Relaxed structures: HfCo2Al

One point defect at a time was put into HfCo2Al: Co-on-Al antisite; Co vacancy; Hf vacancy. The perfect cell has 32 atoms. Its lattice was held, and the atoms relaxed.

HfCo2Al (Fm-3m), spin-polarized, relaxed in r2SCAN:
{"group": "Fm-3m", "cell": {"a": 6.001}, "sites": [["Al", "4b", 0, 0, 0.5], ["Co", "8c", 0.25, 0.25, 0.25], ["Hf", "4a", 0, 0, 0]]}

HfCo2Al (Fm-3m), spin-polarized, relaxed in r2SCAN+rVV10:
{"group": "Fm-3m", "cell": {"a": 5.984}, "sites": [["Al", "4b", 0, 0, 0.5], ["Co", "8c", 0.25, 0.25, 0.25], ["Hf", "4a", 0, 0, 0]]}

A neutral Co-on-Al antisite in HfCo2Al (Fm-3m), 32-atom cell, spin-polarized, relaxed in r2SCAN:
{"group": "Fm-3m", "cell": {"a": 12.001}, "sites": [["Al", "4a", 0, 0, 0], ["Al", "24d", 0, 0.25, 0.25], ["Co", "4b", 0, 0, 0.5], ["Co", "32f", 0.1249, 0.1249, 0.1249], ["Co", "32f", 0.1251, 0.1251, 0.3749], ["Hf", "8c", 0.25, 0.25, 0.25], ["Hf", "24e", 0, 0, 0.2513]]}

A neutral Co-on-Al antisite in HfCo2Al (Fm-3m), 32-atom cell, spin-polarized, relaxed in PBEsol:
{"group": "Fm-3m", "cell": {"a": 11.928}, "sites": [["Al", "4a", 0, 0, 0], ["Al", "24d", 0, 0.25, 0.25], ["Co", "4b", 0, 0, 0.5], ["Co", "32f", 0.1249, 0.1249, 0.1249], ["Co", "32f", 0.1255, 0.1255, 0.3745], ["Hf", "8c", 0.25, 0.25, 0.25], ["Hf", "24e", 0, 0, 0.2527]]}

A neutral Co-on-Al antisite in HfCo2Al (Fm-3m), 32-atom cell, spin-polarized, relaxed in r2SCAN+rVV10:
{"group": "Fm-3m", "cell": {"a": 11.968}, "sites": [["Al", "4a", 0, 0, 0], ["Al", "24d", 0, 0.25, 0.25], ["Co", "4b", 0, 0, 0.5], ["Co", "32f", 0.1249, 0.1249, 0.1249], ["Co", "32f", 0.1252, 0.1252, 0.3748], ["Hf", "8c", 0.25, 0.25, 0.25], ["Hf", "24e", 0, 0, 0.2516]]}

A neutral Co vacancy in HfCo2Al (Fm-3m), 32-atom cell, spin-polarized, relaxed in r2SCAN (doubtful):
{"group": "F-43m", "cell": {"a": 12.001}, "sites": [["Al", "16e", 0.1268, 0.1268, 0.3732], ["Al", "16e", 0.1269, 0.1269, 0.8731], ["Co", "4b", 0, 0, 0.5], ["Co", "4c", 0.25, 0.25, 0.25], ["Co", "4d", 0.25, 0.25, 0.75], ["Co", "24f", 0, 0, 0.2531], ["Co", "24g", 0.0012, 0.25, 0.25], ["Hf", "16e", 0.1191, 0.1191, 0.1191], ["Hf", "16e", 0.1244, 0.1244, 0.6244]]}

A neutral Co vacancy in HfCo2Al (Fm-3m), 32-atom cell, spin-polarized, relaxed in PBEsol:
{"group": "F-43m", "cell": {"a": 11.928}, "sites": [["Al", "16e", 0.1264, 0.1264, 0.3736], ["Al", "16e", 0.1264, 0.1264, 0.8736], ["Co", "4b", 0, 0, 0.5], ["Co", "4c", 0.25, 0.25, 0.25], ["Co", "4d", 0.25, 0.25, 0.75], ["Co", "24f", 0, 0, 0.2531], ["Co", "24g", 0.0015, 0.25, 0.25], ["Hf", "16e", 0.1193, 0.1193, 0.1193], ["Hf", "16e", 0.1243, 0.1243, 0.6243]]}

A neutral Co vacancy in HfCo2Al (Fm-3m), 32-atom cell, spin-polarized, relaxed in r2SCAN+rVV10 (doubtful):
{"group": "F-43m", "cell": {"a": 11.968}, "sites": [["Al", "16e", 0.1268, 0.1268, 0.8732], ["Al", "16e", 0.1268, 0.1268, 0.3732], ["Co", "4b", 0, 0, 0.5], ["Co", "4c", 0.25, 0.25, 0.25], ["Co", "4d", 0.25, 0.25, 0.75], ["Co", "24f", 0, 0, 0.2532], ["Co", "24g", 0.0013, 0.25, 0.25], ["Hf", "16e", 0.119, 0.119, 0.119], ["Hf", "16e", 0.1244, 0.1244, 0.6244]]}

A neutral Hf vacancy in HfCo2Al (Fm-3m), 32-atom cell, spin-polarized, relaxed in r2SCAN:
{"group": "Fm-3m", "cell": {"a": 12.001}, "sites": [["Al", "8c", 0.25, 0.25, 0.25], ["Al", "24e", 0, 0, 0.2483], ["Co", "32f", 0.1206, 0.1206, 0.1206], ["Co", "32f", 0.1242, 0.1242, 0.3758], ["Hf", "4b", 0, 0, 0.5], ["Hf", "24d", 0, 0.25, 0.25]]}

A neutral Hf vacancy in HfCo2Al (Fm-3m), 32-atom cell, spin-polarized, relaxed in PBEsol:
{"group": "Fm-3m", "cell": {"a": 11.928}, "sites": [["Al", "8c", 0.25, 0.25, 0.25], ["Al", "24e", 0, 0, 0.2444], ["Co", "32f", 0.123, 0.123, 0.123], ["Co", "32f", 0.1241, 0.1241, 0.3759], ["Hf", "4b", 0, 0, 0.5], ["Hf", "24d", 0, 0.25, 0.25]]}

A neutral Hf vacancy in HfCo2Al (Fm-3m), 32-atom cell, spin-polarized, relaxed in r2SCAN+rVV10:
{"group": "Fm-3m", "cell": {"a": 11.968}, "sites": [["Al", "8c", 0.25, 0.25, 0.25], ["Al", "24e", 0, 0, 0.2481], ["Co", "32f", 0.1206, 0.1206, 0.1206], ["Co", "32f", 0.1242, 0.1242, 0.3758], ["Hf", "4b", 0, 0, 0.5], ["Hf", "24d", 0, 0.25, 0.25]]}
